Relaxed structures: Na2PbSnCl6

A uniaxial stress strained Na2PbSnCl6 along [0001]. Positive strain is tensile. The atoms and the rest of the lattice relaxed, so that the only stress is the imposed one.

Na2PbSnCl6 (R3), relaxed in AM05 (VASP):
{"group": "R3", "cell": {"a": 7.261, "c": 19.043}, "sites": [["Cl", "9b", 0.0083, 0.7157, 0.6025], ["Cl", "9b", 0.0084, 0.2979, 0.1007], ["Na", "3a", 0, 0, 0.4954], ["Na", "3a", 0, 0, 0.9983], ["Pb", "3a", 0, 0, 0.1961], ["Sn", "3a", 0, 0, 0.6942]]}

Na2PbSnCl6 (R3), -1% uniaxial strain along [0001], relaxed in r2SCAN (our DFT code):
{"group": "R3", "cell": {"a": 7.315, "c": 18.48}, "sites": [["Cl", "9b", 0.0243, 0.7295, 0.6024], ["Cl", "9b", 0.0288, 0.3027, 0.0997], ["Na", "3a", 0, 0, 0.4952], ["Na", "3a", 0, 0, 0.9978], ["Pb", "3a", 0, 0, 0.1983], ["Sn", "3a", 0, 0, 0.6961]]}

Na2PbSnCl6 (R3), -1% uniaxial strain along [0001], relaxed in PBEsol (our DFT code):
{"group": "R3", "cell": {"a": 7.228, "c": 18.52}, "sites": [["Cl", "9b", 0.0141, 0.3005, 0.0996], ["Cl", "9b", 0.0142, 0.7192, 0.6017], ["Na", "3a", 0, 0, 0.4952], ["Na", "3a", 0, 0, 0.9974], ["Pb", "3a", 0, 0, 0.1994], ["Sn", "3a", 0, 0, 0.6977]]}

Na2PbSnCl6 (R3), -1% uniaxial strain along [0001], relaxed in AM05 (VASP):
{"group": "R3", "cell": {"a": 7.284, "c": 18.853}, "sites": [["Cl", "9b", 0.0086, 0.7166, 0.6025], ["Cl", "9b", 0.0088, 0.2973, 0.1007], ["Na", "3a", 0, 0, 0.4947], ["Na", "3a", 0, 0, 0.9976], ["Pb", "3a", 0, 0, 0.1969], ["Sn", "3a", 0, 0, 0.6949]]}

Na2PbSnCl6 (R3), -2% uniaxial strain along [0001], relaxed in r2SCAN (our DFT code):
{"group": "R3", "cell": {"a": 7.337, "c": 18.294}, "sites": [["Cl", "9b", 0.0241, 0.7302, 0.6024], ["Cl", "9b", 0.0288, 0.302, 0.0996], ["Na", "3a", 0, 0, 0.4945], ["Na", "3a", 0, 0, 0.9969], ["Pb", "3a", 0, 0, 0.1992], ["Sn", "3a", 0, 0, 0.6971]]}

Na2PbSnCl6 (R3), -2% uniaxial strain along [0001], relaxed in PBEsol (our DFT code):
{"group": "R3", "cell": {"a": 7.252, "c": 18.333}, "sites": [["Cl", "9b", 0.0144, 0.7203, 0.6017], ["Cl", "9b", 0.0146, 0.2998, 0.0996], ["Na", "3a", 0, 0, 0.4945], ["Na", "3a", 0, 0, 0.9966], ["Pb", "3a", 0, 0, 0.2001], ["Sn", "3a", 0, 0, 0.6985]]}

Na2PbSnCl6 (R3), -2% uniaxial strain along [0001], relaxed in AM05 (VASP):
{"group": "R3", "cell": {"a": 7.308, "c": 18.662}, "sites": [["Cl", "9b", 0.0088, 0.7176, 0.6025], ["Cl", "9b", 0.0094, 0.2968, 0.1006], ["Na", "3a", 0, 0, 0.494], ["Na", "3a", 0, 0, 0.9968], ["Pb", "3a", 0, 0, 0.1976], ["Sn", "3a", 0, 0, 0.6957]]}

Na2PbSnCl6 (R3), -3% uniaxial strain along [0001], relaxed in r2SCAN (our DFT code):
{"group": "R3", "cell": {"a": 7.358, "c": 18.107}, "sites": [["Cl", "9b", 0.0608, 0.3653, 0.5672], ["Cl", "9b", 0.0641, 0.6904, 0.0643], ["Na", "3a", 0, 0, 0.004], ["Na", "3a", 0, 0, 0.5062], ["Pb", "3a", 0, 0, 0.7999], ["Sn", "3a", 0, 0, 0.3019]]}

Na2PbSnCl6 (R3), -3% uniaxial strain along [0001], relaxed in PBEsol (our DFT code):
{"group": "R3", "cell": {"a": 7.277, "c": 18.146}, "sites": [["Cl", "9b", 0.0495, 0.3675, 0.5671], ["Cl", "9b", 0.0548, 0.6812, 0.0648], ["Na", "3a", 0, 0, 0.0043], ["Na", "3a", 0, 0, 0.5063], ["Pb", "3a", 0, 0, 0.7992], ["Sn", "3a", 0, 0, 0.3008]]}

Na2PbSnCl6 (R3), -3% uniaxial strain along [0001], relaxed in AM05 (VASP):
{"group": "R3", "cell": {"a": 7.331, "c": 18.472}, "sites": [["Cl", "9b", 0.0469, 0.3704, 0.5661], ["Cl", "9b", 0.0518, 0.6756, 0.0641], ["Na", "3a", 0, 0, 0.0041], ["Na", "3a", 0, 0, 0.5066], ["Pb", "3a", 0, 0, 0.8016], ["Sn", "3a", 0, 0, 0.3034]]}

Na2PbSnCl6 (R3), -3% uniaxial strain along [0001], other dimensions held, relaxed in r2SCAN (our DFT code):
{"group": "R3", "cell": {"a": 7.293, "c": 18.107}, "sites": [["Cl", "9b", 0.0246, 0.7292, 0.6019], ["Cl", "9b", 0.0288, 0.3033, 0.099], ["Na", "3a", 0, 0, 0.4946], ["Na", "3a", 0, 0, 0.9966], ["Pb", "3a", 0, 0, 0.2009], ["Sn", "3a", 0, 0, 0.699]]}

Na2PbSnCl6 (R3), -3% uniaxial strain along [0001], other dimensions held, relaxed in PBEsol (our DFT code):
{"group": "R3", "cell": {"a": 7.204, "c": 18.146}, "sites": [["Cl", "9b", 0.017, 0.7209, 0.6013], ["Cl", "9b", 0.017, 0.3017, 0.0991], ["Na", "3a", 0, 0, 0.4947], ["Na", "3a", 0, 0, 0.9964], ["Pb", "3a", 0, 0, 0.2015], ["Sn", "3a", 0, 0, 0.7]]}

Na2PbSnCl6 (R3), -3% uniaxial strain along [0001], other dimensions held, relaxed in AM05 (VASP):
{"group": "R3", "cell": {"a": 7.261, "c": 18.472}, "sites": [["Cl", "9b", 0.045, 0.368, 0.5666], ["Cl", "9b", 0.0504, 0.6771, 0.0646], ["Na", "3a", 0, 0, 0.0035], ["Na", "3a", 0, 0, 0.5057], ["Pb", "3a", 0, 0, 0.8009], ["Sn", "3a", 0, 0, 0.3026]]}
